Relaxed structures: CuSO4

Sheets with different numbers of (100) layers were taken from layered CuSO4, stacked as in the bulk. Indices refer to the conventional cell of the ordered crystal (P21/m). Each sheet stands free in vacuum, and its atoms and in-plane lattice relaxed.

CuSO4 (P21/m), spin-polarized, not the ground state, relaxed in r2SCAN+D3(BJ):
{"group": "P2_1/m", "cell": {"a": 4.693, "b": 6.698, "c": 4.725, "beta": 93.01}, "sites": [["Cu", "2a", 0, 0, 0], ["O", "2e", 0.1072, 0.75, 0.2252], ["O", "2e", 0.1621, 0.25, 0.331], ["O", "4f", 0.3164, 0.0635, 0.754], ["S", "2e", 0.1867, 0.25, 0.6376]]}

CuSO4 (P21/m), spin-polarized, not the ground state, relaxed in rVV10:
{"group": "P2_1/m", "cell": {"a": 4.709, "b": 6.797, "c": 4.822, "beta": 92.88}, "sites": [["Cu", "2a", 0, 0, 0], ["O", "2e", 0.1053, 0.75, 0.2237], ["O", "2e", 0.169, 0.25, 0.3332], ["O", "4f", 0.3232, 0.0629, 0.754], ["S", "2e", 0.1941, 0.25, 0.6373]]}

CuSO4 (P21/m), spin-polarized, not the ground state, relaxed in r2SCAN+D4:
{"group": "P2_1/m", "cell": {"a": 4.697, "b": 6.702, "c": 4.718, "beta": 93.22}, "sites": [["Cu", "2a", 0, 0, 0], ["O", "2e", 0.108, 0.75, 0.2264], ["O", "2e", 0.1607, 0.25, 0.3298], ["O", "4f", 0.3154, 0.0636, 0.7538], ["S", "2e", 0.1855, 0.25, 0.6371]]}

A sheet of CuSO4 (P21/m), 1 layer, spin-polarized, not the ground state, relaxed in r2SCAN+D3(BJ):
12
Lattice="6.7117 0 0 0 4.7208 0 0 0 16.0418" pbc="T T F"
O 0.431 3.498 6.53
O 2.925 3.498 6.53
S 1.678 2.981 7.142
O 1.678 1.537 7.252
O 5.034 1.026 7.517
Cu 0 0 8.021
Cu 3.356 0 8.021
O 1.678 3.695 8.525
O 5.034 3.184 8.79
S 5.034 1.74 8.9
O 3.787 1.223 9.512
O 6.281 1.223 9.512

A sheet of CuSO4 (P21/m), 1 layer, spin-polarized, not the ground state, relaxed in rVV10:
12
Lattice="6.8136 0 0 0 4.8246 0 0 0 16.0418" pbc="T T F"
O 0.435 3.585 6.493
O 2.972 3.585 6.493
S 1.703 3.052 7.103
O 1.703 1.591 7.213
O 5.11 1.04 7.525
Cu 0 0 8.021
Cu 3.407 0 8.021
O 1.703 3.785 8.517
O 5.11 3.234 8.829
S 5.11 1.772 8.939
O 3.841 1.24 9.549
O 6.379 1.24 9.549

A sheet of CuSO4 (P21/m), 1 layer, spin-polarized, not the ground state, relaxed in r2SCAN+D4:
12
Lattice="6.7105 0 0 0 4.7145 0 0 0 16.0418" pbc="T T F"
O 0.431 3.488 6.533
O 2.925 3.488 6.533
S 1.678 2.972 7.146
O 1.678 1.527 7.256
O 5.033 1.028 7.514
Cu 0 0 8.021
Cu 3.355 0 8.021
O 1.678 3.686 8.528
O 5.033 3.187 8.786
S 5.033 1.743 8.896
O 3.786 1.227 9.508
O 6.28 1.227 9.508

A sheet of CuSO4 (P21/m), 2 layers, spin-polarized, not the ground state, relaxed in r2SCAN+D3(BJ):
24
Lattice="6.7022 0 0 0 4.7253 0 0 0 20.7454" pbc="T T F"
O 0.428 3.512 6.528
O 2.923 3.512 6.528
S 1.676 2.991 7.135
O 1.676 1.548 7.245
O 5.027 1.037 7.518
Cu 3.353 0.002 8.031
Cu 6.7 0.002 8.031
O 1.676 3.701 8.521
O 5.027 3.203 8.779
S 5.027 1.761 8.895
O 3.778 1.244 9.507
O 6.275 1.244 9.507
O 0.427 3.71 11.239
O 2.924 3.71 11.239
S 1.676 3.194 11.851
O 1.676 1.751 11.966
O 5.027 1.253 12.225
Cu 0.002 0.227 12.715
Cu 3.349 0.227 12.715
O 1.676 3.917 13.228
O 5.027 3.407 13.501
S 5.027 1.963 13.611
O 3.779 1.442 14.218
O 6.274 1.442 14.218

A sheet of CuSO4 (P21/m), 2 layers, spin-polarized, not the ground state, relaxed in rVV10:
24
Lattice="6.8028 0 0 0 4.8252 0 0 0 20.7454" pbc="T T F"
O 0.431 3.608 6.479
O 2.97 3.608 6.479
S 1.701 3.072 7.084
O 1.701 1.611 7.194
O 5.102 1.066 7.514
Cu 3.403 0.016 8.019
Cu 6.801 0.016 8.019
O 1.701 3.8 8.501
O 5.102 3.269 8.807
S 5.102 1.808 8.922
O 3.831 1.277 9.533
O 6.373 1.277 9.533
O 0.43 3.782 11.213
O 2.971 3.782 11.213
S 1.701 3.251 11.823
O 1.701 1.79 11.939
O 5.102 1.259 12.244
Cu 0.002 0.218 12.726
Cu 3.4 0.218 12.726
O 1.701 3.993 13.231
O 5.102 3.448 13.551
S 5.102 1.987 13.662
O 3.833 1.451 14.267
O 6.372 1.451 14.267

A sheet of CuSO4 (P21/m), 2 layers, spin-polarized, not the ground state, relaxed in r2SCAN+D4:
24
Lattice="6.7036 0 0 0 4.7169 0 0 0 20.7454" pbc="T T F"
O 0.428 3.485 6.535
O 2.923 3.485 6.535
S 1.676 2.966 7.143
O 1.676 1.522 7.253
O 5.028 1.027 7.516
Cu 3.354 4.704 8.034
Cu 6.701 4.704 8.034
O 1.676 3.676 8.527
O 5.028 3.195 8.775
S 5.028 1.752 8.891
O 3.779 1.237 9.504
O 6.276 1.237 9.504
O 0.428 3.708 11.241
O 2.924 3.708 11.241
S 1.676 3.194 11.855
O 1.676 1.751 11.971
O 5.028 1.269 12.218
Cu 0.002 0.241 12.712
Cu 3.349 0.241 12.712
O 1.676 3.919 13.229
O 5.028 3.423 13.492
S 5.028 1.979 13.603
O 3.78 1.46 14.21
O 6.275 1.46 14.21

A sheet of CuSO4 (P21/m), 3 layers, spin-polarized, not the ground state, relaxed in r2SCAN+D3(BJ):
36
Lattice="6.6956 0 0 0 4.7268 0 0 0 25.449" pbc="T T F"
O 0.426 3.546 6.518
O 2.921 3.546 6.518
S 1.674 3.025 7.125
O 1.674 1.581 7.234
O 5.022 1.07 7.511
Cu 3.35 0.034 8.023
Cu 6.694 0.034 8.023
O 1.674 3.734 8.511
O 5.022 3.235 8.774
S 5.022 1.793 8.889
O 3.773 1.276 9.5
O 6.27 1.276 9.5
O 0.425 3.724 11.236
O 2.923 3.724 11.236
S 1.674 3.203 11.843
O 1.674 1.761 11.957
O 5.022 1.264 12.226
Cu 0 0.229 12.725
Cu 3.348 0.229 12.725
O 1.674 3.921 13.223
O 5.022 3.424 13.492
S 5.022 1.981 13.607
O 3.773 1.461 14.213
O 6.271 1.461 14.213
O 0.426 3.909 15.949
O 2.922 3.909 15.949
S 1.674 3.392 16.56
O 1.674 1.949 16.675
O 5.022 1.451 16.938
Cu 0.002 0.424 17.426
Cu 3.346 0.424 17.426
O 1.674 4.115 17.938
O 5.022 3.604 18.215
S 5.022 2.16 18.324
O 3.774 1.639 18.931
O 6.269 1.639 18.931

A sheet of CuSO4 (P21/m), 3 layers, spin-polarized, not the ground state, relaxed in rVV10:
36
Lattice="6.7939 0 0 0 4.8243 0 0 0 25.449" pbc="T T F"
O 0.429 3.639 6.452
O 2.968 3.639 6.452
S 1.698 3.102 7.055
O 1.698 1.641 7.164
O 5.095 1.098 7.492
Cu 3.399 0.047 7.995
Cu 6.792 0.047 7.995
O 1.698 3.828 8.475
O 5.095 3.3 8.786
S 5.095 1.839 8.902
O 3.825 1.307 9.511
O 6.366 1.307 9.511
O 0.427 3.806 11.197
O 2.97 3.806 11.197
S 1.698 3.27 11.803
O 1.698 1.809 11.918
O 5.095 1.285 12.234
Cu 0 0.234 12.725
Cu 3.397 0.234 12.725
O 1.698 4.007 13.215
O 5.095 3.482 13.531
S 5.095 2.022 13.646
O 3.824 1.486 14.252
O 6.367 1.486 14.252
O 0.428 3.985 15.938
O 2.969 3.985 15.938
S 1.698 3.453 16.547
O 1.698 1.992 16.663
O 5.095 1.464 16.974
Cu 0.002 0.421 17.454
Cu 3.395 0.421 17.454
O 1.698 4.193 17.957
O 5.095 3.651 18.285
S 5.095 2.189 18.394
O 3.826 1.653 18.997
O 6.365 1.653 18.997

A sheet of CuSO4 (P21/m), 3 layers, spin-polarized, not the ground state, relaxed in r2SCAN+D4:
36
Lattice="6.6997 0 0 0 4.7172 0 0 0 25.449" pbc="T T F"
O 0.427 3.511 6.534
O 2.922 3.511 6.534
S 1.675 2.992 7.141
O 1.675 1.548 7.252
O 5.025 1.053 7.517
Cu 3.352 0.013 8.033
Cu 6.697 0.013 8.033
O 1.675 3.701 8.526
O 5.025 3.219 8.777
S 5.025 1.776 8.893
O 3.777 1.261 9.505
O 6.273 1.261 9.505
O 0.426 3.708 11.241
O 2.924 3.708 11.241
S 1.675 3.189 11.849
O 1.675 1.746 11.965
O 5.025 1.266 12.222
Cu 0 0.229 12.725
Cu 3.35 0.229 12.725
O 1.675 3.908 13.227
O 5.025 3.428 13.484
S 5.025 1.985 13.6
O 3.776 1.466 14.208
O 6.274 1.466 14.208
O 0.427 3.914 15.944
O 2.923 3.914 15.944
S 1.675 3.398 16.556
O 1.675 1.955 16.672
O 5.025 1.473 16.923
Cu 0.003 0.444 17.416
Cu 3.347 0.444 17.416
O 1.675 4.121 17.932
O 5.025 3.627 18.197
S 5.025 2.183 18.308
O 3.777 1.663 18.915
O 6.272 1.663 18.915
